Crystal record: LaAu4Pb3 (P4/mmm)

LaAu4Pb3 was built from LaAu4Ga3 (P4/mmm) by replacing Ga by Pb.

Method
We optimised the atoms and lattice with plane-wave r2SCAN in our DFT code, keeping the symmetry. For comparison we relaxed it with the hybrid HSE06 (our DFT code), PBEsol (our DFT code) and the machine-learned potential PET-OMAD-S.

Computing times, on virtual CPUs of a shared AMD EPYC server
Method | k-points | One run
r2SCAN (our DFT code) | 8×8×5 | 71 s on 1 CPU
r2SCAN (VASP) | 8×8×5 | not given
PBEsol (our DFT code) | 8×8×5 | 75 s on 1 CPU
r2SCAN+rVV10 (VASP) | 8×8×5 | not given
TM (VASP) | 8×8×5 | not given
HSE06 (our DFT code) | 7×7×4 | 52 s on 8 CPUs
HISS (our DFT code) | 7×7×4 | 37 s on 8 CPUs
PET-OMAD-S | n/a | under 1 s on 1 CPU
One run is the wall time to compute the 8-atom cell from scratch, at fixed geometry with those k-points, plus any analysis of its bands, orbitals and charges, which differs between methods.

The cell's proportions changed by 55% as it relaxed. A machine-learned potential finds that this structure, once disturbed, distorts and gains at least 107 meV per atom. HSE06 tends to make a metal's bands too wide and its moments too large, so a GGA is often nearer to measurement. The density of states is a broadened average over interpolated bands, and can be 20% or more from the value at the Fermi level itself.

Properties
Property | r2SCAN | HSE06 | PBEsol | PET-OMAD-S
Formation energy (eV/atom) | −0.281 | −0.238 | −0.195 | −0.180
Volume per atom (Å³) | 25.73 | 25.83 | 24.81 | 25.09
Bulk modulus (GPa) | 63 | n/a | 68 | n/a
Density of states at E_F (states/eV per atom) | 0.36 | 0.29 | 0.35 | n/a
Shear modulus (GPa) | 14 | n/a | n/a | n/a
Debye temperature from elasticity (K) | 119 | n/a | n/a | n/a
Highest phonon at Γ (cm⁻¹) | n/a | n/a | 164 | 145

It has no band gap in r2SCAN. It has none in HSE06 or HISS either. With 11×11×6 k-points in place of 8×8×5, r2SCAN gives a density of states at E_F of 0.43 states/eV per atom.

Stability
At 0 K, PBEsol finds it unstable, with imaginary vibration at the zone centre (down to 27i cm⁻¹).

Structure
Tetragonal, P4/mmm (No. 123), with a = 5.629 Å, c = 6.498 Å
Pb 1b (0, 0, 1/2), 2h (1/2, 1/2, 0.253)
La 1a (0, 0, 0)
Au 4i (0, 1/2, 0.247)